Relaxed structures: Hf4MoPd

Films of Hf4MoPd with (110) faces were cut to different thicknesses. Each has the bulk's composition, and bare surfaces. The in-plane lattice was held at the bulk's, and all atoms relaxed.

Hf4MoPd (P4/mmm), relaxed in r2SCAN+D3(BJ):
{"group": "P4/mmm", "cell": {"a": 3.328, "c": 10.262}, "sites": [["Hf", "2g", 0, 0, 0.3415], ["Hf", "2h", 0.5, 0.5, 0.1533], ["Mo", "1a", 0, 0, 0], ["Pd", "1d", 0.5, 0.5, 0.5]]}

The (110) surface of Hf4MoPd (P4/mmm), 4.7 Å film, relaxed in r2SCAN:
12
Lattice="10.3276 0 0 0 4.7288 0 0 0 15.3414" pbc="T T F"
Hf 1.56 0 6.635
Pd 5.164 0 6.616
Hf 8.768 0 6.635
Mo 0 2.364 6.551
Hf 3.559 2.364 6.574
Hf 6.769 2.364 6.574
Hf 1.56 2.364 8.707
Pd 5.164 2.364 8.726
Hf 8.768 2.364 8.707
Mo 0 0 8.79
Hf 3.559 0 8.768
Hf 6.769 0 8.768

The (110) surface of Hf4MoPd (P4/mmm), 4.7 Å film, relaxed in PBEsol:
12
Lattice="10.2429 0 0 0 4.6832 0 0 0 15.3414" pbc="T T F"
Hf 1.553 0 6.623
Pd 5.121 0 6.596
Hf 8.69 0 6.623
Mo 0 2.342 6.581
Hf 3.534 2.342 6.579
Hf 6.709 2.342 6.579
Hf 1.553 2.342 8.718
Pd 5.121 2.342 8.745
Hf 8.69 2.342 8.718
Mo 0 0 8.761
Hf 3.534 0 8.762
Hf 6.709 0 8.762

The (110) surface of Hf4MoPd (P4/mmm), 4.7 Å film, relaxed in r2SCAN+D3(BJ):
12
Lattice="10.2625 0 0 0 4.7058 0 0 0 15.3414" pbc="T T F"
Mo 0 2.353 6.549
Hf 1.555 0 6.627
Pd 5.131 0 6.609
Hf 8.707 0 6.627
Hf 3.535 2.353 6.566
Hf 6.727 2.353 6.566
Hf 1.555 2.353 8.714
Pd 5.131 2.353 8.732
Hf 8.707 2.353 8.714
Mo 0 0 8.793
Hf 3.535 0 8.776
Hf 6.727 0 8.776

The (110) surface of Hf4MoPd (P4/mmm), 7.0 Å film, relaxed in r2SCAN:
18
Lattice="10.3276 0 0 0 4.7288 0 0 0 17.6827" pbc="T T F"
Mo 0 2.364 6.512
Hf 1.521 0 6.59
Pd 5.164 0 6.596
Hf 8.807 0 6.59
Hf 3.566 2.364 6.571
Hf 6.762 2.364 6.571
Mo 0 0 8.841
Hf 3.498 0 8.841
Hf 6.829 0 8.841
Hf 1.606 2.364 8.841
Pd 5.164 2.364 8.841
Hf 8.721 2.364 8.841
Hf 1.521 0 11.093
Pd 5.164 0 11.087
Hf 8.807 0 11.093
Hf 3.566 2.364 11.112
Hf 6.762 2.364 11.112
Mo 0 2.364 11.17

The (110) surface of Hf4MoPd (P4/mmm), 7.0 Å film, relaxed in PBEsol:
18
Lattice="10.2429 0 0 0 4.6832 0 0 0 17.6827" pbc="T T F"
Hf 1.518 0 6.596
Pd 5.121 0 6.601
Hf 8.725 0 6.596
Mo 0 2.342 6.555
Hf 3.532 2.342 6.57
Hf 6.711 2.342 6.57
Mo 0 0 8.841
Hf 3.475 0 8.841
Hf 6.768 0 8.841
Hf 1.609 2.342 8.841
Pd 5.121 2.342 8.841
Hf 8.634 2.342 8.841
Hf 1.518 0 11.087
Pd 5.121 0 11.082
Hf 8.725 0 11.087
Mo 0 2.342 11.128
Hf 3.532 2.342 11.113
Hf 6.711 2.342 11.113

The (110) surface of Hf4MoPd (P4/mmm), 7.0 Å film, relaxed in r2SCAN+D3(BJ):
18
Lattice="10.2625 0 0 0 4.7058 0 0 0 17.6827" pbc="T T F"
Mo 0 2.353 6.511
Hf 1.518 0 6.586
Pd 5.131 0 6.587
Hf 8.744 0 6.586
Hf 3.538 2.353 6.558
Hf 6.724 2.353 6.558
Mo 0 0 8.841
Hf 3.483 0 8.841
Hf 6.78 0 8.841
Hf 1.604 2.353 8.841
Pd 5.131 2.353 8.841
Hf 8.659 2.353 8.841
Hf 1.518 0 11.097
Pd 5.131 0 11.096
Hf 8.744 0 11.097
Hf 3.538 2.353 11.125
Hf 6.724 2.353 11.125
Mo 0 2.353 11.172

The (110) surface of Hf4MoPd (P4/mmm), 9.4 Å film, relaxed in r2SCAN+D3(BJ):
24
Lattice="10.2625 0 0 0 4.7058 0 0 0 20.0241" pbc="T T F"
Pd 5.131 0 6.518
Mo 0 2.353 6.53
Hf 1.522 0 6.586
Hf 8.74 0 6.586
Hf 3.563 2.353 6.57
Hf 6.7 2.353 6.57
Mo 0 0 8.831
Hf 3.498 0 8.805
Hf 6.765 0 8.805
Hf 1.584 2.353 8.815
Hf 8.678 2.353 8.815
Pd 5.131 2.353 8.866
Hf 1.584 0 11.209
Pd 5.131 0 11.158
Hf 8.678 0 11.209
Mo 0 2.353 11.193
Hf 3.498 2.353 11.219
Hf 6.765 2.353 11.219
Hf 1.522 2.353 13.438
Hf 8.74 2.353 13.438
Mo 0 0 13.494
Hf 3.563 0 13.454
Hf 6.7 0 13.454
Pd 5.131 2.353 13.506

The (110) surface of Hf4MoPd (P4/mmm), 11.7 Å film, relaxed in r2SCAN:
30
Lattice="10.3276 0 0 0 4.7288 0 0 0 22.3655" pbc="T T F"
Pd 5.164 0 6.519
Mo 0 2.364 6.517
Hf 1.529 0 6.572
Hf 8.799 0 6.572
Hf 3.576 2.364 6.559
Hf 6.751 2.364 6.559
Mo 0 0 8.811
Hf 3.528 0 8.804
Hf 6.8 0 8.804
Hf 1.595 2.364 8.807
Pd 5.164 2.364 8.831
Hf 8.732 2.364 8.807
Hf 1.564 0 11.183
Pd 5.164 0 11.183
Hf 8.763 0 11.183
Mo 0 2.364 11.183
Hf 3.522 2.364 11.183
Hf 6.806 2.364 11.183
Pd 5.164 2.364 13.535
Mo 0 0 13.555
Hf 3.528 0 13.561
Hf 6.8 0 13.561
Hf 1.595 2.364 13.558
Hf 8.732 2.364 13.558
Hf 1.529 0 15.793
Pd 5.164 0 15.846
Hf 8.799 0 15.793
Mo 0 2.364 15.848
Hf 3.576 2.364 15.807
Hf 6.751 2.364 15.807

The (110) surface of Hf4MoPd (P4/mmm), 11.7 Å film, relaxed in PBEsol:
30
Lattice="10.2429 0 0 0 4.6832 0 0 0 22.3655" pbc="T T F"
Pd 5.121 0 6.539
Hf 1.522 0 6.594
Hf 8.721 0 6.594
Mo 0 2.342 6.6
Hf 3.544 2.342 6.585
Hf 6.699 2.342 6.585
Mo 0 0 8.831
Hf 3.498 0 8.821
Hf 6.745 0 8.821
Hf 1.598 2.342 8.832
Pd 5.121 2.342 8.841
Hf 8.645 2.342 8.832
Hf 1.559 0 11.183
Pd 5.121 0 11.183
Hf 8.684 0 11.183
Mo 0 2.342 11.183
Hf 3.491 2.342 11.183
Hf 6.752 2.342 11.183
Mo 0 0 13.535
Hf 3.498 0 13.544
Hf 6.745 0 13.544
Hf 1.598 2.342 13.534
Pd 5.121 2.342 13.524
Hf 8.645 2.342 13.534
Hf 1.522 0 15.771
Pd 5.121 0 15.827
Hf 8.721 0 15.771
Mo 0 2.342 15.765
Hf 3.544 2.342 15.78
Hf 6.699 2.342 15.78

The (110) surface of Hf4MoPd (P4/mmm), 11.7 Å film, relaxed in r2SCAN+D3(BJ):
30
Lattice="10.2625 0 0 0 4.7058 0 0 0 22.3655" pbc="T T F"
Pd 5.131 0 6.52
Mo 0 2.353 6.52
Hf 1.525 0 6.574
Hf 8.737 0 6.574
Hf 3.551 2.353 6.559
Hf 6.711 2.353 6.559
Mo 0 0 8.817
Hf 3.506 0 8.81
Hf 6.756 0 8.81
Hf 1.59 2.353 8.812
Pd 5.131 2.353 8.841
Hf 8.673 2.353 8.812
Hf 1.558 0 11.183
Pd 5.131 0 11.183
Hf 8.704 0 11.183
Mo 0 2.353 11.183
Hf 3.497 2.353 11.183
Hf 6.766 2.353 11.183
Mo 0 0 13.548
Pd 5.131 2.353 13.525
Hf 3.506 0 13.555
Hf 6.756 0 13.555
Hf 1.59 2.353 13.553
Hf 8.673 2.353 13.553
Hf 1.525 0 15.791
Pd 5.131 0 15.846
Hf 8.737 0 15.791
Mo 0 2.353 15.845
Hf 3.551 2.353 15.806
Hf 6.711 2.353 15.806
